Relaxed structures: Mn6Si3Ge

Hydrostatic pressure was applied to Mn6Si3Ge. The atoms and the lattice relaxed at each pressure.

Mn6Si3Ge (R3m), spin-polarized, relaxed in PBEsol (Quantum ESPRESSO):
{"group": "R3m", "cell": {"a": 4.911, "c": 17.881}, "sites": [["Ge", "3a", 0, 0, 0.3338], ["Mn", "9b", 0.0002, 0.5001, 0.1102], ["Mn", "9b", 0.1688, 0.3376, 0.2231], ["Si", "3a", 0, 0, 0.1113], ["Si", "3a", 0, 0, 0.666], ["Si", "3a", 0, 0, 0.8891]]}

Mn6Si3Ge (R3m), at 3 GPa, spin-polarized, relaxed in PBEsol (Quantum ESPRESSO):
{"group": "R3m", "cell": {"a": 4.889, "c": 17.77}, "sites": [["Ge", "3a", 0, 0, 0.3338], ["Mn", "9b", 0.1668, 0.3336, 0.4436], ["Mn", "9b", 0.1685, 0.3371, 0.223], ["Si", "3a", 0, 0, 0.1104], ["Si", "3a", 0, 0, 0.6659], ["Si", "3a", 0, 0, 0.89]]}

Mn6Si3Ge (R3m), at 6 GPa, spin-polarized, relaxed in PBEsol (Quantum ESPRESSO):
{"group": "R3m", "cell": {"a": 4.868, "c": 17.669}, "sites": [["Ge", "3a", 0, 0, 0.3339], ["Mn", "9b", 0.167, 0.334, 0.4437], ["Mn", "9b", 0.1683, 0.3366, 0.223], ["Si", "3a", 0, 0, 0.1095], ["Si", "3a", 0, 0, 0.6658], ["Si", "3a", 0, 0, 0.8909]]}

Mn6Si3Ge (R3m), at 12 GPa, spin-polarized, relaxed in PBEsol (Quantum ESPRESSO):
{"group": "R3m", "cell": {"a": 4.83, "c": 17.48}, "sites": [["Ge", "3a", 0, 0, 0.3341], ["Mn", "9b", 0.1674, 0.3349, 0.4438], ["Mn", "9b", 0.1679, 0.3357, 0.2228], ["Si", "3a", 0, 0, 0.1078], ["Si", "3a", 0, 0, 0.6656], ["Si", "3a", 0, 0, 0.8926]]}
